Computed properties of Cr2MoCN2 (P-6m2)

Cr2MoCN2 was derived from W2MoCN2 (P-6m2; itself made from WN by substitution) by replacing W by Cr.

We optimised the atoms and lattice with plane-wave PBEsol in Quantum ESPRESSO, keeping the symmetry. For comparison we relaxed it with the machine-learned potential PET-OMat-S.

Computing times, on virtual CPUs of a shared server
Method | k-points | One run
PBEsol (Quantum ESPRESSO) | 16×16×5 | 1.9 min on 2 CPUs
PET-OMat-S | n/a | under 1 s on 1 CPU
One run is the wall time to compute the 6-atom cell from scratch, at fixed geometry with those k-points, plus any analysis of its bands, orbitals and charges, which differs between methods.

The density of states is a broadened average over interpolated bands, and can be 20% or more from the value at the Fermi level itself. The properties listed below are for a state with no moment on Cr. The formation energy's elemental references include diamond-cubic C.

The crystal is hexagonal (P-6m2). Its primitive cell in extended XYZ format, in Å:
6
Lattice="2.738 0 0 -1.369 2.3712 0 0 0 7.9577" pbc="T T T"
C 1.369 0.79 0
N 1.369 0.79 5.389
N 1.369 0.79 2.568
Mo 0 0 3.979
Cr 0 0 6.678
Cr 0 0 1.279

At 0 K, PET-OMat-S finds no imaginary vibration in a supercell of 24 atoms.

Property | Method and value
Formation energy (eV/atom) | PBEsol gives −0.505, PET-OMat-S gives −0.395
Volume per atom (Å³) | PBEsol gives 8.61, PET-OMat-S gives 8.82
Bulk modulus (GPa) | PET-OMat-S gives 358
Density of states at E_F (states/eV per atom) | PBEsol gives 0.58

It has no band gap in PBEsol, and the states at the Fermi level are mainly Cr d and Mo d.